Relaxed structures: Cu2ZnSnS4

In Cu2ZnSnS4, one Cu atom in 8 was replaced by Mn, Co or Hg. All runs used one cell of 32 atoms, in which the atoms and the lattice relaxed.

Mn substituting for Cu in Cu2ZnSnS4 (I-42m), 1 in 8, spin-polarized, relaxed in r2SCAN (VASP):
{"group": "I-4", "cell": {"a": 7.707, "c": 21.805}, "sites": [["Cu", "2a", 0, 0, 0], ["Cu", "2c", 0, 0.5, 0.25], ["Cu", "2d", 0, 0.5, 0.75], ["Cu", "4e", 0, 0, 0.2507], ["Cu", "4f", 0, 0.5, 0.0024], ["Mn", "2b", 0, 0, 0.5], ["S", "8g", 0.0097, 0.2587, 0.5609], ["S", "8g", 0.0111, 0.2487, 0.0584], ["S", "8g", 0.0113, 0.7506, 0.8072], ["S", "8g", 0.0113, 0.7497, 0.308], ["Sn", "8g", 0.2442, 0.7511, 0.1272], ["Zn", "8g", 0.2454, 0.2491, 0.1265]]}

Mn substituting for Cu in Cu2ZnSnS4 (I-42m), 1 in 8, spin-polarized, relaxed in PBEsol (VASP):
{"group": "I-4", "cell": {"a": 7.655, "c": 21.575}, "sites": [["Cu", "2a", 0, 0, 0], ["Cu", "2c", 0, 0.5, 0.25], ["Cu", "2d", 0, 0.5, 0.75], ["Cu", "4e", 0, 0, 0.2503], ["Cu", "4f", 0, 0.5, 0.002], ["Mn", "2b", 0, 0, 0.5], ["S", "8g", 0.0113, 0.2563, 0.5591], ["S", "8g", 0.0116, 0.2488, 0.0575], ["S", "8g", 0.0118, 0.7499, 0.3071], ["S", "8g", 0.0133, 0.7503, 0.8065], ["Sn", "8g", 0.2457, 0.7514, 0.1268], ["Zn", "8g", 0.246, 0.2503, 0.1261]]}

Co substituting for Cu in Cu2ZnSnS4 (I-42m), 1 in 8, spin-polarized, relaxed in r2SCAN (VASP):
{"group": "I-4", "cell": {"a": 7.675, "c": 21.654}, "sites": [["Co", "2b", 0, 0, 0.5], ["Cu", "2a", 0, 0, 0], ["Cu", "2c", 0, 0.5, 0.25], ["Cu", "2d", 0, 0.5, 0.75], ["Cu", "4e", 0, 0, 0.2492], ["Cu", "4f", 0, 0.5, 0.0006], ["S", "8g", 0.0091, 0.2488, 0.5576], ["S", "8g", 0.0094, 0.2496, 0.0582], ["S", "8g", 0.0095, 0.7506, 0.308], ["S", "8g", 0.0111, 0.7489, 0.8086], ["Sn", "8g", 0.2477, 0.7502, 0.1257], ["Zn", "8g", 0.2483, 0.7483, 0.3749]]}

Co substituting for Cu in Cu2ZnSnS4 (I-42m), 1 in 8, spin-polarized, relaxed in PBEsol (VASP):
{"group": "I-4", "cell": {"a": 7.611, "c": 21.464}, "sites": [["Co", "2b", 0, 0, 0.5], ["Cu", "2a", 0, 0, 0], ["Cu", "2c", 0, 0.5, 0.25], ["Cu", "2d", 0, 0.5, 0.75], ["Cu", "4e", 0, 0, 0.2495], ["Cu", "4f", 0, 0.5, 0.5007], ["S", "8g", 0.0089, 0.7504, 0.3075], ["S", "8g", 0.0092, 0.2502, 0.0573], ["S", "8g", 0.0109, 0.2446, 0.5555], ["S", "8g", 0.0126, 0.7492, 0.8079], ["Sn", "8g", 0.2486, 0.2504, 0.875], ["Zn", "8g", 0.2474, 0.7488, 0.3754]]}

Hg substituting for Cu in Cu2ZnSnS4 (I-42m), 1 in 8, relaxed in r2SCAN (VASP):
{"group": "I-4", "cell": {"a": 7.75, "c": 21.845}, "sites": [["Cu", "2a", 0, 0, 0], ["Cu", "2c", 0, 0.5, 0.25], ["Cu", "2d", 0, 0.5, 0.75], ["Cu", "4e", 0, 0, 0.2521], ["Cu", "4f", 0, 0.5, 0.0034], ["Hg", "2b", 0, 0, 0.5], ["S", "8g", 0.0097, 0.7524, 0.8058], ["S", "8g", 0.0106, 0.2721, 0.5647], ["S", "8g", 0.0109, 0.7488, 0.3082], ["S", "8g", 0.0112, 0.2484, 0.0585], ["Sn", "8g", 0.2424, 0.7521, 0.128], ["Zn", "8g", 0.2422, 0.247, 0.1279]]}

Hg substituting for Cu in Cu2ZnSnS4 (I-42m), 1 in 8, relaxed in PBEsol (VASP):
{"group": "I-4", "cell": {"a": 7.707, "c": 21.652}, "sites": [["Cu", "2a", 0, 0, 0], ["Cu", "2c", 0, 0.5, 0.25], ["Cu", "2d", 0, 0.5, 0.75], ["Cu", "4e", 0, 0, 0.252], ["Cu", "4f", 0, 0.5, 0.0037], ["Hg", "2b", 0, 0, 0.5], ["S", "8g", 0.0111, 0.7522, 0.8049], ["S", "8g", 0.0121, 0.2729, 0.564], ["S", "8g", 0.0122, 0.7488, 0.3071], ["S", "8g", 0.0131, 0.2481, 0.0577], ["Sn", "8g", 0.2421, 0.752, 0.1279], ["Zn", "8g", 0.2426, 0.2475, 0.128]]}
